Relaxed structures: LiOsCa2O6

In LiOsCa2O6, every Li atom was replaced by Na, K, Cu or Ag. Each began in the structure of LiOsCa2O6, and the atoms and the lattice relaxed within its symmetry.

CuOsCa2O6 (Fm-3m), held on the lattice of LiOsCa2O6, spin-polarized, relaxed in PBE (VASP):
{"group": "Fm-3m", "cell": {"a": 7.732}, "sites": [["Ca", "8c", 0.25, 0.25, 0.25], ["Cu", "4b", 0, 0, 0.5], ["O", "24e", 0, 0, 0.2464], ["Os", "4a", 0, 0, 0]]}
